Relaxed structures: Bi2TeSe

Biaxial strain was applied to Bi2TeSe in the (0001) plane. Positive strain is tensile. Indices refer to the conventional cell of the ordered crystal (P3m1). The atoms and the rest of the lattice relaxed, so that the only stress is the imposed one.

Bi2TeSe (P3m1), -1% biaxial strain in the (0001) plane, relaxed in PBE+D3(BJ) (VASP):
{"group": "P3m1", "cell": {"a": 4.281, "c": 23.428}, "sites": [["Bi", "1a", 0, 0, 0.1134], ["Bi", "1a", 0, 0, 0.8685], ["Bi", "1b", "1/3", "2/3", 0.2899], ["Bi", "1b", "1/3", "2/3", 0.5483], ["Bi", "1c", "2/3", "1/3", 0.4736], ["Bi", "1c", "2/3", "1/3", 0.7118], ["Se", "1a", 0, 0, 0.646], ["Se", "1b", "1/3", "2/3", 0.0491], ["Se", "1b", "1/3", "2/3", 0.7881], ["Te", "1a", 0, 0, 0.3665], ["Te", "1c", "2/3", "1/3", 0.201], ["Te", "1c", "2/3", "1/3", 0.9439]]}

Bi2TeSe (P3m1), +1% biaxial strain in the (0001) plane, relaxed in PBE+D3(BJ) (VASP):
{"group": "P3m1", "cell": {"a": 4.367, "c": 22.894}, "sites": [["Bi", "1a", 0, 0, 0.1125], ["Bi", "1a", 0, 0, 0.8687], ["Bi", "1b", "1/3", "2/3", 0.2898], ["Bi", "1b", "1/3", "2/3", 0.5488], ["Bi", "1c", "2/3", "1/3", 0.4741], ["Bi", "1c", "2/3", "1/3", 0.7117], ["Se", "1a", 0, 0, 0.6465], ["Se", "1b", "1/3", "2/3", 0.0489], ["Se", "1b", "1/3", "2/3", 0.788], ["Te", "1a", 0, 0, 0.3664], ["Te", "1c", "2/3", "1/3", 0.2006], ["Te", "1c", "2/3", "1/3", 0.9439]]}

Bi2TeSe (P3m1), +2% biaxial strain in the (0001) plane, relaxed in PBE+D3(BJ) (VASP):
{"group": "P3m1", "cell": {"a": 4.41, "c": 22.635}, "sites": [["Bi", "1a", 0, 0, 0.1122], ["Bi", "1a", 0, 0, 0.8687], ["Bi", "1b", "1/3", "2/3", 0.2898], ["Bi", "1b", "1/3", "2/3", 0.5489], ["Bi", "1c", "2/3", "1/3", 0.4743], ["Bi", "1c", "2/3", "1/3", 0.7117], ["Se", "1a", 0, 0, 0.6468], ["Se", "1b", "1/3", "2/3", 0.0489], ["Se", "1b", "1/3", "2/3", 0.7879], ["Te", "1a", 0, 0, 0.3663], ["Te", "1c", "2/3", "1/3", 0.2005], ["Te", "1c", "2/3", "1/3", 0.9438]]}

Bi2TeSe (P3m1), +2% biaxial strain in the (0001) plane, other dimensions held, relaxed in PBE+D3(BJ) (VASP) (doubtful):
{"group": "P3m1", "cell": {"a": 4.41, "c": 23.159}, "sites": [["Bi", "1a", 0, 0, 0.1137], ["Bi", "1a", 0, 0, 0.8676], ["Bi", "1b", "1/3", "2/3", 0.2896], ["Bi", "1b", "1/3", "2/3", 0.548], ["Bi", "1c", "2/3", "1/3", 0.4747], ["Bi", "1c", "2/3", "1/3", 0.7119], ["Se", "1a", 0, 0, 0.6479], ["Se", "1b", "1/3", "2/3", 0.0514], ["Se", "1b", "1/3", "2/3", 0.7876], ["Te", "1a", 0, 0, 0.3649], ["Te", "1c", "2/3", "1/3", 0.2013], ["Te", "1c", "2/3", "1/3", 0.9415]]}
